Relaxed structures: NiIr7

In NiIr7, every Ni atom was replaced by Mn, Fe or Os. Each began in the structure of NiIr7, and the atoms and the lattice relaxed within its symmetry.

NiIr7 (Fm-3m), spin-polarized, relaxed in optB86b-vdW (VASP):
{"group": "Fm-3m", "cell": {"a": 7.661}, "sites": [["Ir", "4b", 0, 0, 0.5], ["Ir", "24d", 0, 0.25, 0.25], ["Ni", "4a", 0, 0, 0]]}

NiIr7 (Fm-3m), spin-polarized, relaxed in MS0 (VASP):
{"group": "Fm-3m", "cell": {"a": 7.558}, "sites": [["Ir", "4b", 0, 0, 0.5], ["Ir", "24d", 0, 0.25, 0.25], ["Ni", "4a", 0, 0, 0]]}

NiIr7 (Fm-3m), spin-polarized, relaxed in r2SCAN+rVV10 (our DFT code):
{"group": "Fm-3m", "cell": {"a": 7.611}, "sites": [["Ir", "4b", 0, 0, 0.5], ["Ir", "24d", 0, 0.25, 0.25], ["Ni", "4a", 0, 0, 0]]}

MnIr7 (Fm-3m), spin-polarized, not the ground state, relaxed in r2SCAN (our DFT code):
{"group": "Fm-3m", "cell": {"a": 7.67}, "sites": [["Ir", "4b", 0, 0, 0.5], ["Ir", "24d", 0, 0.25, 0.25], ["Mn", "4a", 0, 0, 0]]}

MnIr7 (Fm-3m), spin-polarized, not the ground state, relaxed in PBEsol (our DFT code):
{"group": "Fm-3m", "cell": {"a": 7.608}, "sites": [["Ir", "4b", 0, 0, 0.5], ["Ir", "24d", 0, 0.25, 0.25], ["Mn", "4a", 0, 0, 0]]}

MnIr7 (Fm-3m), spin-polarized, not the ground state, relaxed in optB86b-vdW (VASP):
{"group": "Fm-3m", "cell": {"a": 7.67}, "sites": [["Ir", "4b", 0, 0, 0.5], ["Ir", "24d", 0, 0.25, 0.25], ["Mn", "4a", 0, 0, 0]]}

MnIr7 (Fm-3m), spin-polarized, not the ground state, relaxed in MS0 (VASP):
{"group": "Fm-3m", "cell": {"a": 7.581}, "sites": [["Ir", "4b", 0, 0, 0.5], ["Ir", "24d", 0, 0.25, 0.25], ["Mn", "4a", 0, 0, 0]]}

MnIr7 (Fm-3m), spin-polarized, not the ground state, relaxed in r2SCAN+rVV10 (our DFT code):
{"group": "Fm-3m", "cell": {"a": 7.647}, "sites": [["Ir", "4b", 0, 0, 0.5], ["Ir", "24d", 0, 0.25, 0.25], ["Mn", "4a", 0, 0, 0]]}

MnIr7 (Fm-3m), spin-polarized, not the ground state, relaxed in HSE06 (our DFT code) (doubtful):
{"group": "Fm-3m", "cell": {"a": 7.665}, "sites": [["Ir", "4b", 0, 0, 0.5], ["Ir", "24d", 0, 0.25, 0.25], ["Mn", "4a", 0, 0, 0]]}

FeIr7 (Fm-3m), spin-polarized, not the ground state, relaxed in r2SCAN (our DFT code):
{"group": "Fm-3m", "cell": {"a": 7.664}, "sites": [["Fe", "4a", 0, 0, 0], ["Ir", "4b", 0, 0, 0.5], ["Ir", "24d", 0, 0.25, 0.25]]}

FeIr7 (Fm-3m), spin-polarized, not the ground state, relaxed in optB86b-vdW (VASP):
{"group": "Fm-3m", "cell": {"a": 7.672}, "sites": [["Fe", "4a", 0, 0, 0], ["Ir", "4b", 0, 0, 0.5], ["Ir", "24d", 0, 0.25, 0.25]]}

FeIr7 (Fm-3m), spin-polarized, not the ground state, relaxed in MS0 (VASP):
{"group": "Fm-3m", "cell": {"a": 7.587}, "sites": [["Fe", "4a", 0, 0, 0], ["Ir", "4b", 0, 0, 0.5], ["Ir", "24d", 0, 0.25, 0.25]]}

FeIr7 (Fm-3m), spin-polarized, not the ground state, relaxed in r2SCAN+rVV10 (our DFT code):
{"group": "Fm-3m", "cell": {"a": 7.641}, "sites": [["Fe", "4a", 0, 0, 0], ["Ir", "4b", 0, 0, 0.5], ["Ir", "24d", 0, 0.25, 0.25]]}

FeIr7 (Fm-3m), spin-polarized, not the ground state, relaxed in HSE06 (our DFT code):
{"group": "Fm-3m", "cell": {"a": 7.638}, "sites": [["Fe", "4a", 0, 0, 0], ["Ir", "4b", 0, 0, 0.5], ["Ir", "24d", 0, 0.25, 0.25]]}

OsIr7 (Fm-3m), relaxed in r2SCAN (our DFT code):
{"group": "Fm-3m", "cell": {"a": 7.683}, "sites": [["Ir", "4b", 0, 0, 0.5], ["Ir", "24d", 0, 0.25, 0.25], ["Os", "4a", 0, 0, 0]]}

OsIr7 (Fm-3m), relaxed in PBEsol (our DFT code):
{"group": "Fm-3m", "cell": {"a": 7.655}, "sites": [["Ir", "4b", 0, 0, 0.5], ["Ir", "24d", 0, 0.25, 0.25], ["Os", "4a", 0, 0, 0]]}

OsIr7 (Fm-3m), relaxed in optB86b-vdW (VASP):
{"group": "Fm-3m", "cell": {"a": 7.714}, "sites": [["Ir", "4b", 0, 0, 0.5], ["Ir", "24d", 0, 0.25, 0.25], ["Os", "4a", 0, 0, 0]]}

OsIr7 (Fm-3m), relaxed in MS0 (VASP):
{"group": "Fm-3m", "cell": {"a": 7.607}, "sites": [["Ir", "4b", 0, 0, 0.5], ["Ir", "24d", 0, 0.25, 0.25], ["Os", "4a", 0, 0, 0]]}

OsIr7 (Fm-3m), relaxed in r2SCAN+rVV10 (our DFT code):
{"group": "Fm-3m", "cell": {"a": 7.661}, "sites": [["Ir", "4b", 0, 0, 0.5], ["Ir", "24d", 0, 0.25, 0.25], ["Os", "4a", 0, 0, 0]]}

OsIr7 (Fm-3m), relaxed in HSE06 (our DFT code):
{"group": "Fm-3m", "cell": {"a": 7.645}, "sites": [["Ir", "4b", 0, 0, 0.5], ["Ir", "24d", 0, 0.25, 0.25], ["Os", "4a", 0, 0, 0]]}
